Relaxed structures: Zr2SeTe3

A uniaxial stress strained Zr2SeTe3 along [1-100]. Positive strain is tensile. The atoms and the rest of the lattice relaxed, so that the only stress is the imposed one.

Zr2SeTe3 (P3m1), -2.4% uniaxial strain along [1-100], relaxed in rVV10:
{"group": "Cm", "cell": {"a": 6.614, "b": 3.948, "c": 27.6, "beta": 90.02}, "sites": [["Se", "2a", 0.1705, 0.5, 0.5573], ["Se", "2a", 0.3288, 0, 0.3146], ["Te", "2a", 0.1684, 0.5, 0.685], ["Te", "2a", 0.1703, 0.5, 0.1999], ["Te", "2a", 0.1707, 0.5, 0.0627], ["Te", "2a", 0.3298, 0, 0.8053], ["Te", "2a", 0.3306, 0, 0.9425], ["Te", "2a", 0.3309, 0, 0.4424], ["Zr", "2a", 0.1667, 0.5, 0.3713], ["Zr", "2a", 0.1683, 0.5, 0.8738], ["Zr", "2a", 0.3325, 0, 0.1314], ["Zr", "2a", 0.3326, 0, 0.6138]]}

Zr2SeTe3 (P3m1), -1.2% uniaxial strain along [1-100], relaxed in rVV10:
{"group": "Cm", "cell": {"a": 6.695, "b": 3.929, "c": 27.526, "beta": 90.0}, "sites": [["Se", "2a", 0.1679, 0.5, 0.5572], ["Se", "2a", 0.3316, 0, 0.3146], ["Te", "2a", 0.1668, 0.5, 0.685], ["Te", "2a", 0.1694, 0.5, 0.2], ["Te", "2a", 0.1695, 0.5, 0.0628], ["Te", "2a", 0.331, 0, 0.8053], ["Te", "2a", 0.3313, 0, 0.9425], ["Te", "2a", 0.3324, 0, 0.4424], ["Zr", "2a", 0.1666, 0.5, 0.8738], ["Zr", "2a", 0.167, 0.5, 0.3713], ["Zr", "2a", 0.3324, 0, 0.6137], ["Zr", "2a", 0.334, 0, 0.1315]]}

Zr2SeTe3 (P3m1), +1.2% uniaxial strain along [1-100], relaxed in rVV10:
{"group": "Cm", "cell": {"a": 6.858, "b": 3.898, "c": 27.363, "beta": 90.03}, "sites": [["Se", "2a", 0.1589, 0.5, 0.3147], ["Se", "2a", 0.3402, 0, 0.5571], ["Te", "2a", 0.1612, 0.5, 0.4425], ["Te", "2a", 0.1673, 0.5, 0.9424], ["Te", "2a", 0.1675, 0.5, 0.8052], ["Te", "2a", 0.332, 0, 0.2002], ["Te", "2a", 0.3326, 0, 0.0629], ["Te", "2a", 0.3403, 0, 0.6848], ["Zr", "2a", 0.1639, 0.5, 0.1316], ["Zr", "2a", 0.1722, 0.5, 0.6134], ["Zr", "2a", 0.3279, 0, 0.3713], ["Zr", "2a", 0.336, 0, 0.8738]]}

Zr2SeTe3 (P3m1), +2.4% uniaxial strain along [1-100], relaxed in rVV10:
{"group": "Cm", "cell": {"a": 6.939, "b": 3.884, "c": 27.273, "beta": 90.01}, "sites": [["Se", "2a", 0.1608, 0.5, 0.3149], ["Se", "2a", 0.3387, 0, 0.557], ["Te", "2a", 0.163, 0.5, 0.4426], ["Te", "2a", 0.163, 0.5, 0.8051], ["Te", "2a", 0.1634, 0.5, 0.9424], ["Te", "2a", 0.3368, 0, 0.6847], ["Te", "2a", 0.3369, 0, 0.2002], ["Te", "2a", 0.3374, 0, 0.063], ["Zr", "2a", 0.1672, 0.5, 0.1317], ["Zr", "2a", 0.1685, 0.5, 0.6132], ["Zr", "2a", 0.3311, 0, 0.3713], ["Zr", "2a", 0.3333, 0, 0.8738]]}

Zr2SeTe3 (P3m1), +2.4% uniaxial strain along [1-100], other dimensions held, relaxed in rVV10:
{"group": "Cm", "cell": {"a": 6.939, "b": 3.912, "c": 27.449, "beta": 90.0}, "sites": [["Se", "2a", 0.162, 0.5, 0.3153], ["Se", "2a", 0.3375, 0, 0.5575], ["Te", "2a", 0.1636, 0.5, 0.4421], ["Te", "2a", 0.1639, 0.5, 0.8056], ["Te", "2a", 0.1641, 0.5, 0.9419], ["Te", "2a", 0.3359, 0, 0.6843], ["Te", "2a", 0.3363, 0, 0.1997], ["Te", "2a", 0.3367, 0, 0.0635], ["Zr", "2a", 0.1671, 0.5, 0.1317], ["Zr", "2a", 0.168, 0.5, 0.6133], ["Zr", "2a", 0.3316, 0, 0.3712], ["Zr", "2a", 0.3334, 0, 0.8738]]}
